Tetragonal TiNbS4 from first principles

TiNbS4 was derived from HfSnO4 (P-4m2; itself made from HfO2 by substitution) by replacing Sn by Ge, then replacing Hf by Ti, then replacing Ge by Nb, then replacing O by S.

How was it computed?
We optimised the atoms and lattice with plane-wave PBE in VASP, keeping the symmetry. For comparison we relaxed it with the machine-learned potential MACE-MPA-0.

Computing times, on virtual CPUs of a shared server
Method | k-points | One run
PBE (VASP) | 9×9×6 | 2.5 min on 2 CPUs
MACE-MPA-0 | n/a | under 1 s on 1 CPU
One run is the wall time to compute the 6-atom cell from scratch, at fixed geometry with those k-points, plus any analysis of its bands, orbitals and charges, which differs between methods.

A machine-learned potential finds that this structure, once disturbed, distorts and gains at least 188 meV per atom. The formation energy's elemental references include the S8 molecule. Bulk TiNbS4 was computed with parallel spins. At its relaxed geometry under PBE, one antiparallel start ends about 60 meV per magnetic atom higher, and no other order was tried.

Where are the atoms?
The crystal is tetragonal (P-4m2). Its primitive cell in extended XYZ format, in Å:
6
Lattice="4.2409 0 0 0 4.2409 0 0 0 6.2166" pbc="T T T"
S 2.12 0 4.324
S 0 2.12 4.994
S 0 2.12 1.893
S 2.12 0 1.223
Nb 0 0 0
Ti 2.12 2.12 3.108

What is known of its stability?
At 0 K, MACE-MPA-0 finds it unstable, with imaginary vibration in a supercell of 48 atoms (down to 52i cm⁻¹).

What does the calculation predict?
Formation energy (eV/atom): PBE gives −0.782, MACE-MPA-0 gives −0.799
Spin moment per atom (μB): PBE gives 0.16
Volume per atom (Å³): PBE gives 18.63, MACE-MPA-0 gives 18.26
Bulk modulus (GPa): MACE-MPA-0 gives 105

It has no band gap in PBE, and the states at the Fermi level are mainly Ti d and Nb d. Local-orbital PBE in the program CP2K has no result, as it didn't converge within the allowed steps.

What has been measured?
A sample of this composition has been made, with a cell that fits P-3m1 (Hotje et al., 2005).